Relaxed structures: PdAu8

Films of PdAu8 with (110) faces were cut to different thicknesses. Each has the bulk's composition, and bare surfaces. Indices refer to the conventional cell of the ordered crystal (I4/mmm). On the cubic axes of the simpler crystal in which Pd and Au aren't told apart, (110) is of the type {100}. The in-plane lattice was held at the bulk's, and all atoms relaxed.

The (110) surface of PdAu8 (I4/mmm), 6.1 Å film, relaxed in r2SCAN:
9
Lattice="4.1103 0 0 -2.0551 6.1366 0 0 0 17.0334" pbc="T T F"
Au 0 0 6.506
Au 2.055 2.022 6.513
Au 0 4.115 6.513
Pd 2.055 0 8.517
Au 0 2.025 8.517
Au 2.055 4.111 8.517
Au 0 0 10.527
Au 2.055 2.022 10.521
Au 0 4.115 10.521

The (110) surface of PdAu8 (I4/mmm), 6.1 Å film, relaxed in PBEsol:
9
Lattice="4.0728 0 0 -2.0364 6.0742 0 0 0 17.0334" pbc="T T F"
Au 0 0 6.528
Au 2.036 2.007 6.529
Au 0 4.067 6.529
Pd 2.036 0 8.517
Au 0 2.005 8.517
Au 2.036 4.069 8.517
Au 0 0 10.505
Au 2.036 2.007 10.505
Au 0 4.067 10.505

The (110) surface of PdAu8 (I4/mmm), 12.2 Å film, relaxed in r2SCAN:
18
Lattice="4.1103 0 0 -2.0551 6.1366 0 0 0 23.1142" pbc="T T F"
Au 0 0 6.49
Au 2.055 2.019 6.488
Au 0 4.118 6.488
Pd 2.055 0 8.491
Au 0 2.027 8.49
Au 2.055 4.11 8.49
Au 0 0 10.513
Au 2.055 2.033 10.523
Au 0 4.104 10.523
Au 2.055 0 12.601
Au 0 2.033 12.591
Au 2.055 4.104 12.591
Pd 0 0 14.623
Au 2.055 2.027 14.624
Au 0 4.11 14.624
Au 2.055 0 16.624
Au 0 2.019 16.626
Au 2.055 4.118 16.626

The (110) surface of PdAu8 (I4/mmm), 12.2 Å film, relaxed in PBEsol:
18
Lattice="4.0728 0 0 -2.0364 6.0742 0 0 0 23.1142" pbc="T T F"
Au 0 0 6.542
Au 2.036 2.002 6.539
Au 0 4.072 6.539
Pd 2.036 0 8.523
Au 0 2.007 8.52
Au 2.036 4.067 8.52
Au 0 0 10.526
Au 2.036 2.014 10.534
Au 0 4.06 10.534
Au 2.036 0 12.588
Au 0 2.014 12.58
Au 2.036 4.06 12.58
Pd 0 0 14.591
Au 2.036 2.007 14.594
Au 0 4.067 14.594
Au 2.036 0 16.573
Au 0 2.002 16.575
Au 2.036 4.072 16.575

The (110) surface of PdAu8 (I4/mmm), 18.2 Å film, relaxed in r2SCAN:
27
Lattice="4.1103 0 0 -2.0551 6.1366 0 0 0 29.195" pbc="T T F"
Au 0 0 6.449
Au 2.055 2.02 6.444
Au 0 4.117 6.444
Pd 2.055 0 8.449
Au 0 2.029 8.449
Au 2.055 4.108 8.449
Au 0 0 10.473
Au 2.055 2.031 10.486
Au 0 4.106 10.486
Au 2.055 0 12.573
Au 0 2.036 12.56
Au 2.055 4.101 12.56
Pd 0 0 14.597
Au 2.055 2.024 14.597
Au 0 4.113 14.597
Au 2.055 0 16.622
Au 0 2.036 16.635
Au 2.055 4.101 16.635
Au 0 0 18.722
Au 2.055 2.031 18.709
Au 0 4.106 18.709
Pd 2.055 0 20.746
Au 0 2.029 20.746
Au 2.055 4.108 20.746
Au 0 0 22.745
Au 2.055 2.02 22.751
Au 0 4.117 22.751

The (110) surface of PdAu8 (I4/mmm), 18.2 Å film, relaxed in PBEsol:
27
Lattice="4.0728 0 0 -2.0364 6.0742 0 0 0 29.195" pbc="T T F"
Au 0 0 6.537
Au 2.036 2.003 6.531
Au 0 4.072 6.531
Pd 2.036 0 8.514
Au 0 2.009 8.514
Au 2.036 4.065 8.514
Au 0 0 10.52
Au 2.036 2.011 10.53
Au 0 4.063 10.53
Au 2.036 0 12.591
Au 0 2.017 12.579
Au 2.036 4.058 12.579
Pd 0 0 14.597
Au 2.036 2.004 14.597
Au 0 4.07 14.597
Au 2.036 0 16.604
Au 0 2.017 16.616
Au 2.036 4.058 16.616
Au 0 0 18.675
Au 2.036 2.011 18.665
Au 0 4.063 18.665
Pd 2.036 0 20.681
Au 0 2.009 20.681
Au 2.036 4.065 20.681
Au 0 0 22.658
Au 2.036 2.003 22.664
Au 0 4.072 22.664
